Relaxed structures: BiFeO2S

One point defect at a time was put into BiFeO2S: Bi-on-Fe antisite; Fe-on-Bi antisite; F interstitial. The perfect cell has 30 atoms. Its lattice was held, and the atoms relaxed.

BiFeO2S (P4mm), spin-polarized, relaxed in PBE:
{"group": "P4mm", "cell": {"a": 3.814, "c": 5.67}, "sites": [["Bi", "1a", 0, 0, 0.0319], ["Fe", "1b", 0.5, 0.5, 0.39], ["O", "2c", 0, 0.5, 0.2801], ["S", "1b", 0.5, 0.5, 0.7893]]}

A neutral Bi-on-Fe antisite in BiFeO2S (P4mm), 30-atom cell, spin-polarized, relaxed in PBE:
{"group": "Fmm2", "cell": {"a": 7.628, "b": 22.885, "c": 11.34}, "sites": [["Bi", "4a", 0, 0, 0.714], ["Bi", "8b", 0.25, 0.25, 0.011], ["Bi", "16e", 0.249, 0.0869, 0.0144], ["Fe", "4a", 0, 0, 0.1945], ["Fe", "8c", 0, 0.1678, 0.1939], ["Fe", "8c", 0, 0.1716, 0.6936], ["O", "8c", 0, 0.0868, 0.1428], ["O", "8c", 0, 0.0911, 0.6323], ["O", "8c", 0, 0.2492, 0.1358], ["O", "8d", 0.235, 0, 0.1327], ["O", "16e", 0.2484, 0.1693, 0.1395], ["S", "4a", 0, 0, 0.3952], ["S", "4a", 0, 0, 0.9385], ["S", "8c", 0, 0.1672, 0.893], ["S", "8c", 0, 0.1681, 0.3934]]}

A neutral Fe-on-Bi antisite in BiFeO2S (P4mm), 30-atom cell, spin-polarized, relaxed in PBE:
30
Lattice="0 3.8142 5.6701 0 -3.8142 5.6701 11.4427 -3.8142 0" pbc="T T T"
S 5.705 -1.887 1.2
Fe 1.921 -1.957 3.446
Fe 5.726 -1.917 3.458
Fe 9.536 -1.907 3.502
O 5.689 -3.798 4.091
O 9.532 -3.817 4.127
O 0.023 -1.914 4.095
O 7.614 -1.888 4.097
O 3.802 -1.833 4.115
O 1.971 -0.023 4.096
O 5.658 0.023 4.096
O 0.014 1.888 4.097
Fe 3.814 0 4.91
Bi 7.624 -3.817 5.526
Bi 0.066 -0.014 5.516
Bi 7.563 0.014 5.516
Bi 3.814 -3.814 5.576
S 9.536 -5.721 6.894
S 1.923 -1.927 6.87
S 9.536 -1.907 6.893
S 5.609 -1.809 6.859
S 2.02 1.809 6.859
Fe 1.903 -1.897 9.128
Fe 5.707 -1.857 9.116
Fe 9.536 -1.907 9.163
O 9.539 -3.811 9.797
O 3.826 -1.981 9.785
O 7.606 -1.9 9.765
O 1.94 -0.016 9.761
Bi 0.004 0.003 11.196

A neutral F interstitial in BiFeO2S (P4mm), 30-atom cell, spin-polarized, relaxed in PBE:
31
Lattice="0 3.8142 5.6701 0 -3.8142 5.6701 11.4427 -3.8142 0" pbc="T T T"
S 5.74 -1.937 1.12
F 1.907 -0.61 1.534
Fe 5.748 -1.937 3.376
Fe 9.5 -1.912 3.409
Fe 1.907 -1.844 3.406
O 9.495 -3.837 3.952
O 0 -1.956 4.005
O 3.814 -1.956 4.005
O 7.626 -1.926 4.032
O 5.762 -0.023 3.952
O 5.719 -3.827 4.052
O 11.402 -1.904 4.136
O 1.907 0.005 4.162
Bi 11.284 -3.864 5.381
Bi 7.609 -3.831 5.446
Bi 3.973 -0.049 5.381
Bi 7.648 -0.016 5.446
Bi 3.867 -3.805 5.463
S 9.477 -5.73 6.819
S 5.78 -1.915 6.819
S 9.517 -1.937 6.79
S 1.907 -1.461 7.08
S 1.907 0.68 7.163
Fe 9.509 -1.937 9.046
Fe 5.757 -1.912 9.079
Fe 1.907 -1.951 9.315
O 9.538 -3.827 9.722
O 7.631 -1.926 9.702
O 3.855 -1.904 9.806
O 1.907 -0.08 10.01
Bi 11.39 -3.805 11.134
